Relaxed structures: Ni2CuZn3

Biaxial strain was applied to Ni2CuZn3 in the (110) plane. Positive strain is tensile. The atoms and the rest of the lattice relaxed, so that the only stress is the imposed one.

Ni2CuZn3 (P4/mmm), -2% biaxial strain in the (110) plane, relaxed in PBEsol (GPAW):
{"group": "Cmmm", "cell": {"a": 3.703, "b": 3.852, "c": 9.708}, "sites": [["Cu", "2a", 0, 0, 0], ["Ni", "4k", 0, 0, 0.3373], ["Zn", "2c", 0, 0.5, 0.5], ["Zn", "4l", 0, 0.5, 0.1746]]}

Ni2CuZn3 (P4/mmm), -1% biaxial strain in the (110) plane, relaxed in PBEsol (GPAW):
{"group": "Cmmm", "cell": {"a": 3.741, "b": 3.815, "c": 9.807}, "sites": [["Cu", "2a", 0, 0, 0], ["Ni", "4k", 0, 0, 0.3374], ["Zn", "2c", 0, 0.5, 0.5], ["Zn", "4l", 0, 0.5, 0.175]]}

Ni2CuZn3 (P4/mmm), +1% biaxial strain in the (110) plane, relaxed in PBEsol (GPAW):
{"group": "Cmmm", "cell": {"a": 3.738, "b": 3.816, "c": 10.005}, "sites": [["Cu", "2a", 0, 0, 0], ["Ni", "4k", 0, 0, 0.3377], ["Zn", "2c", 0, 0.5, 0.5], ["Zn", "4l", 0, 0.5, 0.1758]]}

Ni2CuZn3 (P4/mmm), +2% biaxial strain in the (110) plane, relaxed in PBEsol (GPAW):
{"group": "Cmmm", "cell": {"a": 3.694, "b": 3.854, "c": 10.104}, "sites": [["Cu", "2a", 0, 0, 0], ["Ni", "4k", 0, 0, 0.3377], ["Zn", "2c", 0, 0.5, 0.5], ["Zn", "4l", 0, 0.5, 0.1762]]}

Ni2CuZn3 (P4/mmm), +2% biaxial strain in the (110) plane, other dimensions held, relaxed in PBEsol (GPAW):
{"group": "Cmmm", "cell": {"a": 3.779, "b": 3.854, "c": 10.104}, "sites": [["Cu", "2a", 0, 0, 0], ["Ni", "4k", 0, 0, 0.3381], ["Zn", "2c", 0, 0.5, 0.5], ["Zn", "4l", 0, 0.5, 0.1767]]}
